Crystal record: Nb2Co3Al (Cmmm)

Nb2Co3Al was built from Ti2Co3Al (Cmmm) by replacing Ti by Nb.

How was it computed?
Structure relaxed by r2SCAN in our DFT code. Relaxed separately: PBEsol (our DFT code) and the machine-learned potential PET-OMat-S.

Computing times, on virtual CPUs of a shared Intel Xeon server
Method | k-points | One run
r2SCAN (our DFT code) | 10×10×13 | 3.5 min on 1 CPU
PBEsol (our DFT code) | 10×10×13 | 1.9 min on 1 CPU
OFR2 (VASP) | 10×10×13 | not given
PET-OMat-S | n/a | under 1 s on 1 CPU
PBEsol+DMFT (w2dynamics) | 12×8×8 | not given
One run is the wall time to compute the 6-atom cell from scratch, at fixed geometry with those k-points, plus any analysis of its bands, orbitals and charges, which differs between methods. DMFT's k-points and times are for primitive cells, which can have fewer atoms, and one run covers its bands and all the iterations of its loop.

The properties listed below are for a state with no moment on Co. The density of states is a broadened average over interpolated bands, and can be 20% or more from the value at the Fermi level itself.

Where are the atoms?
The crystal is orthorhombic (Cmmm). Its primitive cell in fractional coordinates:
a, b, c = 6.98, 6.98, 2.789 Å; α, β, γ = 90°, 90°, 144.55°
Al 0 0 0
Nb 0.6695 0.3305 0
Nb 0.3305 0.6695 0
Co 0.5 0.5 0.5
Co 0.8529 0.1471 0.5
Co 0.1471 0.8529 0.5

What does the calculation predict?
Formation energy (eV/atom): r2SCAN gives −0.115, PBEsol gives −0.237, PET-OMat-S gives −0.223
Volume per atom (Å³): r2SCAN gives 13.14, PBEsol gives 12.96, PET-OMat-S gives 13.48
Density of states at E_F (states/eV per atom): r2SCAN gives 0.93, PBEsol gives 1.02
Highest phonon at Γ (cm⁻¹): r2SCAN gives 398, PBEsol gives 388, PET-OMat-S gives 375

It has no band gap in r2SCAN, and the states at the Fermi level are mainly Co d and Nb d. The hybrid HSE06 in our DFT code has no result, as its electronic state failed the program's own checks. The hybrid HISS in our DFT code has no result, as its electronic state failed the program's own checks. Dynamical mean-field theory (PBEsol+DMFT in w2dynamics; U = 7.3 eV and J = 0.88 eV on Co d; U = 3 eV and J = 0.48 eV on Nb d) describes the paramagnet at 600 K. Such results depend on U and J. The paramagnet is a Fermi liquid. It has a mass enhancement of 1.4 and no large unscreened d moment.

What is known of its stability?
At 0 K, r2SCAN finds no imaginary vibration at the zone centre, though PBEsol finds it unstable against strain.